Trigonal Ta2NbMn8Al from first principles

The starting structure is that of Ta3Mn8Al (P3m1), with the Ta on one of its sites replaced by Nb.

Method
VASP relaxed the atoms and the lattice in PBE, with PBE PAW potentials (Al, Mn_pv, Nb_pv, Ta_pv), a 520 eV cutoff, Gaussian smearing of 0.1 eV and 7×7×2 k-points along the computed cell's own vectors. The spins are collinear and spin–orbit coupling is left out, so no moment has an orbital part. An atom's moment is the part within a sphere round it, so the atoms' moments needn't add up to the cell's. In a test, such moments on V to Ni lay typically 0.2 to 0.4 μB from measured ordered moments. In a test, a search of spin orders like the one below ended with antiparallel spins for three in four known antiferromagnets, and with parallel ones for seven in eight ferromagnets.

Computing times, on virtual CPUs of a shared Intel Xeon server
Method | k-points | Work | Runs | Total CPU time
PBE (VASP) | 7×7×2 | 1 cell of 24 atoms, relaxed | 9 | 36 h
A total includes any relaxation, mostly from another method's geometry, and further runs for band edges, spin states, other properties or references, whose cells and meshes can differ.

The PBE formation energy is against the pure elements, each relaxed by the same method, and has no fitted corrections. In a test on known compounds, such values lay typically 0.05 eV per atom from measured enthalpies, and over 0.18 in one case of ten. It doesn't show whether the crystal is stable against other compounds.

Structure
The crystal is trigonal (P3m1). Its 24-atom cell in extended XYZ format, in Å:
24
Lattice="4.7639 0 0 -2.3819 4.1257 0 0 0 15.7275" pbc="T T T"
Al 0 0 3.45
Al 0 0 11.313
Mn 2.382 1.375 3.926
Mn 2.382 1.375 7.802
Mn 1.158 2.082 1.982
Mn 0 4.088 1.982
Mn -1.158 2.082 1.982
Mn 3.623 0.659 5.884
Mn 2.382 2.808 5.884
Mn 1.141 0.659 5.884
Mn 2.382 1.375 11.789
Mn 2.382 1.375 15.666
Mn 1.158 2.082 9.846
Mn 0 4.088 9.846
Mn -1.158 2.082 9.846
Mn 3.623 0.659 13.748
Mn 2.382 2.808 13.748
Mn 1.141 0.659 13.748
Nb 0 2.75 7.349
Nb 0 2.75 15.213
Ta 0 2.75 4.389
Ta 0 0 0.599
Ta 0 2.75 12.253
Ta 0 0 8.463

Spin moments in μB, in the same order of atoms:
PBE: 0.00 0.00 0.46 1.06 −0.09 −0.09 −0.09 −0.07 −0.07 −0.07 −0.46 −1.06 0.09 0.09 0.09 0.07 0.07 0.07 −0.03 0.03 −0.02 0.01 0.02 −0.01

Results
Net spin moment of the 24-atom cell: PBE gives 0.00 μB
Formation energy: PBE gives −0.212 eV/atom
Volume: PBE gives 12.88 Å³ per atom

In PBE the state given has antiparallel spins that cancel, and no gap or one of under 0.1 eV. Its spins started with sizes of 4 μB on some of the Mn. The cell was doubled to hold this order. The crystal was first relaxed from a start with parallel spins, and two other patterns of signs were then tried at that geometry. The lower lay 3 meV per atom of Mn below the first state, so it was relaxed in its turn and is the one given. The first had no atom with a moment of 0.1 μB or more, with a net moment of 0.03 μB for this cell. So small a difference leaves the true order open. The relaxation kept the symmetry of the atoms and their starting spins. Any distortions of under 0.02 Å were then averaged out.